Computed properties of Pd8Zn2Bi (C2/m)

Pd8Zn2Bi was built from Pd8Zn2Sb (C2/m) by replacing Sb by Bi.

How was it computed?
r2SCAN: meta-GGA DFT (VASP), gave the structure
PBEsol: plane-wave DFT (VASP), relaxed for itself
PET-OMat-S: machine-learned potential, relaxed for itself

Computing times, on virtual CPUs of a shared Intel Xeon server
Method | k-points | One run
r2SCAN (VASP) | 8×8×6 | 7.6 min on 16 CPUs
PBEsol (VASP) | 8×8×6 | 4 min on 6 CPUs
PET-OMat-S | n/a | under 1 s on 1 CPU
One run is the wall time to compute the 11-atom cell from scratch, at fixed geometry with those k-points, plus any analysis of its bands, orbitals and charges, which differs between methods.

The density of states is a broadened average over interpolated bands, and can be 20% or more from the value at the Fermi level itself.

Where are the atoms?
The crystal is monoclinic (C2/m). Its primitive cell in POSCAR format:
Pd8Zn2Bi
1.0
6.9881 -2.0423 -0.0632
6.9881 2.0423 -0.0632
-1.7805 0 6.0091
Zn Pd Bi
2 8 1
Direct
0.2798 0.2798 0.3462
0.7202 0.7202 0.6538
0.1015 0.1015 0.4724
0.8985 0.8985 0.5276
0.1819 0.1819 0.9259
0.8181 0.8181 0.0741
0.3442 0.3442 0.7758
0.6558 0.6558 0.2242
0.4564 0.4564 0.2736
0.5436 0.5436 0.7264
0 0 0

What does the calculation predict?
Property | Method and value
Formation energy (eV/atom) | r2SCAN gives −0.330, PBEsol gives −0.319, PET-OMat-S gives −0.326
Volume per atom (Å³) | r2SCAN gives 15.55, PBEsol gives 15.14, PET-OMat-S gives 15.96
Bulk modulus (GPa) | PET-OMat-S gives 134
Density of states within 0.4 eV of E_F (states/eV per atom) | r2SCAN gives 0.45, PBEsol gives 0.51

It has no band gap in r2SCAN, and the states at the Fermi level are mainly Pd d.

What is known of its stability?
At 0 K, PET-OMat-S finds no imaginary vibration in a supercell of 22 atoms.